La4N2O3 (Pnnm)

This crystal was derived from La4N2S3 (Pnnm) by replacing S by O.

The geometry is from PBE (our DFT code, 420 eV cutoff) under symmetry constraints. Single-point runs followed with the hybrid HSE06 (VASP). Values from the machine-learned potential MACE-MPA-0+D3(BJ) and r2SCAN+D3(BJ)-ATM (our DFT code) follow a separate relaxation.

Computing times, on virtual CPUs of a shared Intel Xeon (Granite Rapids) server
Method | k-points | One run
PBE (our DFT code) | 3×2×5 | 2.5 min on 1 CPU
r2SCAN+D3(BJ)-ATM (our DFT code) | 3×2×5 | 74 s on 1 CPU
HSE06 (VASP) | 2×1×3 | not given
MACE-MPA-0+D3(BJ) | n/a | under 1 s on 1 CPU
One run is the wall time to compute the 18-atom cell from scratch, at fixed geometry with those k-points, plus any analysis of its bands, orbitals and charges, which differs between methods.

The HSE06 k-mesh misses a band edge, which was reached by a step of 0.36 eV along the PBE bands.

The crystal is orthorhombic, Pnnm (No. 58), with a = 5.927 Å, b = 14.559 Å, c = 3.703 Å. Its sites are N 4g (0.133, 0.4070, 0); O 4g (0.191, 0.1907, 0), 2a (0, 0, 0); La 4g (0.765, 0.1763, 0), 4g (0.259, 0.5650, 0). La has 2 N at 2.35 to 2.42 and 4 O at 2.52 to 2.92 Å.

At 0 K, PBE finds no imaginary vibration at the zone centre, though MACE-MPA-0+D3(BJ) finds it unstable, with imaginary vibration in a supercell of 72 atoms (down to 67i cm⁻¹).

Band gap (eV): PBE gives 1.75, HSE06 gives 2.75, r2SCAN+D3(BJ)-ATM gives 2.10
Formation energy (eV/atom): PBE gives −2.384, MACE-MPA-0+D3(BJ) gives −2.620
Volume per atom (Å³): PBE gives 17.75, MACE-MPA-0+D3(BJ) gives 17.12, r2SCAN+D3(BJ)-ATM gives 17.38
Bulk modulus (GPa): PBE gives 98, MACE-MPA-0+D3(BJ) gives 90
Harmonic-mean electron mass (m_e): PBE gives 0.708
Harmonic-mean hole mass (m_e): PBE gives 1.78
Shear modulus (GPa): PBE gives 27, MACE-MPA-0+D3(BJ) gives 29

In PBE the gap is indirect; the conduction edge is mainly La d.